Relaxed structures: AgGaO2

In AgGaO2, every Ga atom was replaced by Al, Co or In. Each began in the structure of AgGaO2, and the atoms and the lattice relaxed within its symmetry.

AgGaO2 (P63/mmc), relaxed in LDA (ABINIT):
{"group": "P6_3/mmc", "cell": {"a": 2.946, "c": 12.205}, "sites": [["Ag", "2c", "1/3", "2/3", 0.25], ["Ga", "2a", 0, 0, 0], ["O", "4f", "1/3", "2/3", 0.0817]]}

AgGaO2 (P63/mmc), relaxed in WC (SIESTA):
{"group": "P6_3/mmc", "cell": {"a": 3.001, "c": 12.434}, "sites": [["Ag", "2c", "1/3", "2/3", 0.25], ["Ga", "2a", 0, 0, 0], ["O", "4f", "1/3", "2/3", 0.0815]]}

AgCoO2 (P63/mmc), relaxed in LDA (ABINIT):
{"group": "P6_3/mmc", "cell": {"a": 2.808, "c": 12.099}, "sites": [["Ag", "2c", "1/3", "2/3", 0.25], ["Co", "2a", 0, 0, 0], ["O", "4f", "1/3", "2/3", 0.0773]]}

AgInO2 (P63/mmc), relaxed in WC (SIESTA):
{"group": "P6_3/mmc", "cell": {"a": 3.302, "c": 12.644}, "sites": [["Ag", "2c", "1/3", "2/3", 0.25], ["In", "2a", 0, 0, 0], ["O", "4f", "1/3", "2/3", 0.0856]]}

AgInO2 (P63/mmc), held on the lattice of AgGaO2, relaxed in PBEsol (VASP):
{"group": "P6_3/mmc", "cell": {"a": 2.988, "c": 12.344}, "sites": [["Ag", "2c", "1/3", "2/3", 0.25], ["In", "2a", 0, 0, 0], ["O", "4f", "1/3", "2/3", 0.0919]]}

AgInO2 (P63/mmc), held on the lattice of AgGaO2, relaxed in LDA (ABINIT):
{"group": "P6_3/mmc", "cell": {"a": 2.946, "c": 12.205}, "sites": [["Ag", "2c", "1/3", "2/3", 0.25], ["In", "2a", 0, 0, 0], ["O", "4f", "1/3", "2/3", 0.092]]}
